Relaxed structures: In3Ga2P2As3

One point defect at a time was put into In3Ga2P2As3: P-on-Ga antisite (next to 4 As); Ga vacancy (next to 1 As and 3 P). The perfect cell has 30 atoms. Its lattice was held, and the atoms relaxed.

A neutral P-on-Ga antisite (next to 4 As) in In3Ga2P2As3 (R3m), 30-atom cell, relaxed in r2SCAN:
30
Lattice="6.2015 3.5804 0 0 7.1609 0 -2.0672 1.1935 16.9655" pbc="T T T"
In 2.069 3.579 2.519
In -0.001 7.163 2.52
In 4.132 7.161 2.52
P 0 2.39 3.404
P 2.064 5.966 3.404
P 4.136 9.547 3.408
In -0.001 2.39 5.958
In 2.064 5.966 5.958
In 4.137 9.547 5.965
As 0.002 4.773 6.958
As 4.134 4.777 6.95
As 2.064 8.353 6.95
Ga 0.002 4.773 9.408
Ga 4.135 4.775 9.403
Ga 2.066 8.353 9.403
P 2.077 3.575 10.09
P -0.009 7.156 10.09
P 4.134 7.171 10.09
In 2.065 3.582 12.648
In 0.001 7.163 12.648
In 4.133 7.159 12.648
As -0.001 2.388 13.627
As 2.066 5.968 13.627
As 4.134 9.548 13.718
Ga 0.002 2.386 16.062
Ga 2.069 5.967 16.062
P 4.135 9.547 16.119
As 0.076 4.73 16.832
As 4.135 4.862 16.833
As 1.991 8.309 16.833

A neutral P-on-Ga antisite (next to 4 As) in In3Ga2P2As3 (R3m), 30-atom cell, relaxed in PBEsol:
30
Lattice="6.1813 3.5688 0 0 7.1376 0 -2.0604 1.1896 16.9058" pbc="T T T"
In 2.06 3.569 2.514
In -0.001 7.135 2.514
In 4.122 7.14 2.514
P 0 2.379 3.39
P 2.061 5.948 3.39
P 4.121 9.517 3.396
In 0 2.381 5.932
In 2.058 5.947 5.932
In 4.123 9.516 5.941
As 0.003 4.757 6.932
As 4.121 4.762 6.926
As 2.057 8.326 6.926
Ga 0.002 4.757 9.381
Ga 4.121 4.761 9.377
Ga 2.058 8.326 9.377
P 2.07 3.563 10.052
P -0.009 7.133 10.051
P 4.12 7.148 10.051
In 2.06 3.569 12.598
In -0.001 7.138 12.598
In 4.12 7.138 12.598
As -0.001 2.38 13.578
As 2.06 5.948 13.578
As 4.12 9.517 13.67
Ga 0.002 2.378 16.01
Ga 2.063 5.947 16.01
P 4.122 9.516 16.067
As 0.052 4.728 16.774
As 4.122 4.819 16.774
As 2.008 8.296 16.774

A neutral Ga vacancy (next to 1 As and 3 P) in In3Ga2P2As3 (R3m), 30-atom cell, relaxed in r2SCAN:
29
Lattice="6.2015 3.5804 0 0 7.1609 0 -2.0672 1.1935 16.9655" pbc="T T T"
In 2.067 3.575 2.496
In 0.005 7.164 2.496
In 4.128 7.164 2.492
P 0.007 2.383 3.38
P 2.067 5.978 3.381
P 4.125 9.543 3.381
In 0.367 2.175 5.954
In 2.071 6.393 5.956
In 3.768 9.332 5.956
As 0.002 4.774 6.751
As 4.135 4.772 6.751
As 2.07 8.353 9.076
Ga 0 4.774 9.186
Ga 4.134 4.774 9.186
P 2.067 3.552 9.994
P 0.025 7.175 9.994
P 4.111 7.174 9.994
In 2.063 3.566 12.571
In 0.01 7.172 12.571
In 4.122 7.168 12.572
As -0.01 2.393 13.566
As 2.065 5.959 13.554
As 4.141 9.554 13.554
Ga -0.001 2.388 16.033
Ga 2.068 5.964 16.017
Ga 4.137 9.548 16.017
As 0.001 4.781 16.795
As 4.129 4.769 16.795
As 2.075 8.35 16.788

A neutral Ga vacancy (next to 1 As and 3 P) in In3Ga2P2As3 (R3m), 30-atom cell, relaxed in PBEsol:
29
Lattice="6.1813 3.5688 0 0 7.1376 0 -2.0604 1.1896 16.9058" pbc="T T T"
In 2.06 3.562 2.502
In 0.005 7.142 2.502
In 4.114 7.141 2.496
P 0.008 2.375 3.389
P 2.06 5.96 3.39
P 4.11 9.511 3.39
In 0.378 2.161 5.955
In 2.063 6.382 5.956
In 3.746 9.297 5.956
As 0.001 4.757 6.718
As 4.122 4.758 6.718
As 2.063 8.326 8.99
Ga 0 4.759 9.155
Ga 4.12 4.758 9.155
P 2.06 3.537 9.938
P 0.027 7.154 9.938
P 4.095 7.152 9.939
In 2.057 3.549 12.507
In 4.106 7.146 12.508
In 0.016 7.151 12.507
As -0.013 2.386 13.514
As 2.059 5.935 13.499
As 4.131 9.524 13.499
Ga -0.003 2.381 15.983
Ga 2.06 5.945 15.962
Ga 4.123 9.519 15.962
As 0 4.768 16.747
As 4.113 4.754 16.747
As 2.068 8.323 16.737
